Trigonal Sc2MnFeO6 from first principles

Sc2MnFeO6 was modelled from Bi2MnFeO6 (R3; itself made from BiFeO3 by substitution) by replacing Bi by Sc.

Method
PBE: plane-wave DFT (VASP), gave the structure
PET-OMat-S: machine-learned potential, relaxed for itself

Computing times, on virtual CPUs of a shared server
Method | k-points | One run
PBE (VASP) | 7×7×7 | 2.1 min on 8 CPUs
PET-OMat-S | n/a | under 1 s on 1 CPU
One run is the wall time to compute the 10-atom cell from scratch, at fixed geometry with those k-points, plus any analysis of its bands, orbitals and charges, which differs between methods.

A machine-learned potential finds that this structure, once disturbed, distorts and gains at least 14 meV per atom. The density of states is a broadened average over interpolated bands, and can be 20% or more from the value at the Fermi level itself. PBE often misses the gap of magnetic compounds like this one. The formation energy's elemental references include antiferromagnetic fcc Mn. Bulk Sc2MnFeO6 was computed with parallel spins. At its relaxed geometry under PBE, one antiparallel start ends about 110 meV per magnetic atom lower, so the moment, gap and stability given are not the ground state's.

Structure
The crystal is trigonal (R3). Its primitive cell in POSCAR format:
Sc2MnFeO6
1.0
2.5955 1.4985 4.6558
-2.5955 1.4985 4.6558
0 -2.997 4.6558
O Mn Fe Sc
6 1 1 2
Direct
0.0796 0.8219 0.4435
0.8219 0.4435 0.0796
0.4435 0.0796 0.8219
0.6014 0.9209 0.3379
0.9209 0.3379 0.6014
0.3379 0.6014 0.9209
0.7104 0.7104 0.7104
0.2215 0.2215 0.2215
0.5055 0.5055 0.5055
0.0113 0.0113 0.0113

Properties
Method | Formation energy (eV/atom) | Spin moment per atom (μB) | Volume per atom (Å³) | Density of states at E_F (states/eV per atom)
PBE | −2.457 | 0.70 | 10.86 | 0.49
PET-OMat-S | n/a | n/a | 11.25 | n/a

It has no band gap in PBE, and the states at the Fermi level are mainly Fe d and Mn d.

Stability
At 0 K, PET-OMat-S finds it unstable, with imaginary vibration at the zone centre (down to 521i cm⁻¹).